Relaxed structures: In3Al3P2Sb4

Hydrostatic pressure was applied to In3Al3P2Sb4. The atoms and the lattice relaxed at each pressure.

In3Al3P2Sb4 (P3m1), at 0.5 GPa, relaxed in r2SCAN (VASP):
{"group": "P3m1", "cell": {"a": 4.34, "c": 21.195}, "sites": [["Al", "1a", 0, 0, 0.1707], ["Al", "1a", 0, 0, 0.6791], ["Al", "1b", "1/3", "2/3", 0.0023], ["In", "1b", "1/3", "2/3", 0.5044], ["In", "1c", "2/3", "1/3", 0.3183], ["In", "1c", "2/3", "1/3", 0.8269], ["P", "1a", 0, 0, 0.2819], ["P", "1a", 0, 0, 0.7902], ["Sb", "1b", "1/3", "2/3", 0.128], ["Sb", "1b", "1/3", "2/3", 0.6368], ["Sb", "1c", "2/3", "1/3", 0.4512], ["Sb", "1c", "2/3", "1/3", 0.9603]]}

In3Al3P2Sb4 (P3m1), at 0.5 GPa, relaxed in PBEsol (VASP):
{"group": "P3m1", "cell": {"a": 4.325, "c": 21.112}, "sites": [["Al", "1a", 0, 0, 0.1709], ["Al", "1a", 0, 0, 0.6792], ["Al", "1b", "1/3", "2/3", 0.0021], ["In", "1b", "1/3", "2/3", 0.5046], ["In", "1c", "2/3", "1/3", 0.3178], ["In", "1c", "2/3", "1/3", 0.8266], ["P", "1a", 0, 0, 0.2826], ["P", "1a", 0, 0, 0.7907], ["Sb", "1b", "1/3", "2/3", 0.1281], ["Sb", "1b", "1/3", "2/3", 0.6367], ["Sb", "1c", "2/3", "1/3", 0.4509], ["Sb", "1c", "2/3", "1/3", 0.9599]]}

In3Al3P2Sb4 (P3m1), at 1 GPa, relaxed in r2SCAN (VASP):
{"group": "P3m1", "cell": {"a": 4.328, "c": 21.136}, "sites": [["Al", "1a", 0, 0, 0.1707], ["Al", "1a", 0, 0, 0.679], ["Al", "1b", "1/3", "2/3", 0.0023], ["In", "1b", "1/3", "2/3", 0.5044], ["In", "1c", "2/3", "1/3", 0.3183], ["In", "1c", "2/3", "1/3", 0.8269], ["P", "1a", 0, 0, 0.2819], ["P", "1a", 0, 0, 0.7902], ["Sb", "1b", "1/3", "2/3", 0.128], ["Sb", "1b", "1/3", "2/3", 0.6368], ["Sb", "1c", "2/3", "1/3", 0.4512], ["Sb", "1c", "2/3", "1/3", 0.9602]]}

In3Al3P2Sb4 (P3m1), at 1 GPa, relaxed in PBEsol (VASP):
{"group": "P3m1", "cell": {"a": 4.312, "c": 21.052}, "sites": [["Al", "1a", 0, 0, 0.1709], ["Al", "1a", 0, 0, 0.6792], ["Al", "1b", "1/3", "2/3", 0.0021], ["In", "1b", "1/3", "2/3", 0.5046], ["In", "1c", "2/3", "1/3", 0.3177], ["In", "1c", "2/3", "1/3", 0.8266], ["P", "1a", 0, 0, 0.2826], ["P", "1a", 0, 0, 0.7908], ["Sb", "1b", "1/3", "2/3", 0.1281], ["Sb", "1b", "1/3", "2/3", 0.6367], ["Sb", "1c", "2/3", "1/3", 0.4508], ["Sb", "1c", "2/3", "1/3", 0.9598]]}

In3Al3P2Sb4 (P3m1), at 2 GPa, relaxed in r2SCAN (VASP):
{"group": "P3m1", "cell": {"a": 4.304, "c": 21.026}, "sites": [["Al", "1a", 0, 0, 0.1708], ["Al", "1a", 0, 0, 0.6789], ["Al", "1b", "1/3", "2/3", 0.0023], ["In", "1b", "1/3", "2/3", 0.5044], ["In", "1c", "2/3", "1/3", 0.3185], ["In", "1c", "2/3", "1/3", 0.8269], ["P", "1a", 0, 0, 0.2821], ["P", "1a", 0, 0, 0.7903], ["Sb", "1b", "1/3", "2/3", 0.128], ["Sb", "1b", "1/3", "2/3", 0.6367], ["Sb", "1c", "2/3", "1/3", 0.4511], ["Sb", "1c", "2/3", "1/3", 0.9602]]}

In3Al3P2Sb4 (P3m1), at 2 GPa, relaxed in PBEsol (VASP):
{"group": "P3m1", "cell": {"a": 4.289, "c": 20.938}, "sites": [["Al", "1a", 0, 0, 0.1709], ["Al", "1a", 0, 0, 0.6793], ["Al", "1b", "1/3", "2/3", 0.002], ["In", "1b", "1/3", "2/3", 0.5047], ["In", "1c", "2/3", "1/3", 0.3176], ["In", "1c", "2/3", "1/3", 0.8265], ["P", "1a", 0, 0, 0.2828], ["P", "1a", 0, 0, 0.791], ["Sb", "1b", "1/3", "2/3", 0.128], ["Sb", "1b", "1/3", "2/3", 0.6367], ["Sb", "1c", "2/3", "1/3", 0.4506], ["Sb", "1c", "2/3", "1/3", 0.9598]]}
